Computed properties of Ba2ZrPbO6 (P4/mmm)

Ba2ZrPbO6 was built from Ba2TiPbO6 (P4/mmm; itself made from BaTiO3 by substitution) by replacing Ti by Zr.

Method
The geometry is from PBEsol (Quantum ESPRESSO, 80 Ry cutoff) under symmetry constraints. Single-point runs followed with r2SCAN (VASP). Values from the machine-learned potential SevenNet-0 follow a separate relaxation.

Computing times, on virtual CPUs of a shared server
Method | k-points | One run
PBEsol (Quantum ESPRESSO) | 5×5×7 | 2.3 min on 4 CPUs
r2SCAN (VASP) | 5×5×7 | not given
SevenNet-0 | n/a | under 1 s on 1 CPU
One run is the wall time to compute the 10-atom cell from scratch, at fixed geometry with those k-points, plus any analysis of its bands, orbitals and charges, which differs between methods.

Spin-orbit coupling is left out of the properties listed below, though the crystal holds Pb.

Structure
{"space_group": "P4/mmm (No. 123)", "abc_angstrom": [5.97, 5.97, 4.244], "angles": [90, 90, 90], "sites": [["O", "1b", 0, 0, 0.5], ["O", "4j", 0.2555, 0.2555, 0], ["O", "1d", 0.5, 0.5, 0.5], ["Zr", "1c", 0.5, 0.5, 0], ["Ba", "2e", 0, 0.5, 0.5], ["Pb", "1a", 0, 0, 0]]}

Zr has 6 O at 2.06 to 2.12 Å; Pb has 6 O at 2.12 to 2.16 Å.

Properties
Method | Band gap (eV) | Formation energy (eV/atom) | Volume per atom (Å³) | Bulk modulus (GPa)
PBEsol | 1.42 | −2.553 | 15.13 | n/a
SevenNet-0 | n/a | −2.500 | 15.93 | 119
r2SCAN | 1.82 | n/a | n/a | n/a

In PBEsol the gap is indirect; the valence edge is mainly O p; the conduction edge is mainly Pb s, O p and Zr d.

Stability
At 0 K, SevenNet-0 finds it unstable, with imaginary vibration at the zone centre (down to 72i cm⁻¹).